Relaxed structures: Ru5Cu2Al3

Hydrostatic pressure was applied to Ru5Cu2Al3. The atoms and the lattice relaxed at each pressure.

Ru5Cu2Al3 (P2/m), at 5 GPa, relaxed in PBEsol (GPAW):
{"group": "P2/m", "cell": {"a": 6.558, "b": 2.94, "c": 6.572, "beta": 90.14}, "sites": [["Al", "1g", 0.5, 0, 0.5], ["Al", "2m", 0.0973, 0, 0.6994], ["Cu", "2m", 0.2996, 0, 0.0992], ["Ru", "1b", 0, 0.5, 0], ["Ru", "2n", 0.2038, 0.5, 0.3974], ["Ru", "2n", 0.3996, 0.5, 0.8037]]}

Ru5Cu2Al3 (P2/m), at 10 GPa, relaxed in PBEsol (GPAW):
{"group": "P2/m", "cell": {"a": 6.516, "b": 2.922, "c": 6.53, "beta": 90.14}, "sites": [["Al", "1g", 0.5, 0, 0.5], ["Al", "2m", 0.0973, 0, 0.6994], ["Cu", "2m", 0.2996, 0, 0.0992], ["Ru", "1b", 0, 0.5, 0], ["Ru", "2n", 0.2038, 0.5, 0.3975], ["Ru", "2n", 0.3995, 0.5, 0.8037]]}

Ru5Cu2Al3 (P2/m), at 15 GPa, relaxed in PBEsol (GPAW):
{"group": "P2/m", "cell": {"a": 6.478, "b": 2.904, "c": 6.491, "beta": 90.15}, "sites": [["Al", "1g", 0.5, 0, 0.5], ["Al", "2m", 0.0973, 0, 0.6993], ["Cu", "2m", 0.2996, 0, 0.0993], ["Ru", "1b", 0, 0.5, 0], ["Ru", "2n", 0.2037, 0.5, 0.3976], ["Ru", "2n", 0.3994, 0.5, 0.8036]]}

Ru5Cu2Al3 (P2/m), at 20 GPa, relaxed in PBEsol (GPAW):
{"group": "P2/m", "cell": {"a": 6.442, "b": 2.889, "c": 6.455, "beta": 90.15}, "sites": [["Al", "1g", 0.5, 0, 0.5], ["Al", "2m", 0.0973, 0, 0.6994], ["Cu", "2m", 0.2997, 0, 0.0994], ["Ru", "1b", 0, 0.5, 0], ["Ru", "2n", 0.2037, 0.5, 0.3977], ["Ru", "2n", 0.3994, 0.5, 0.8035]]}
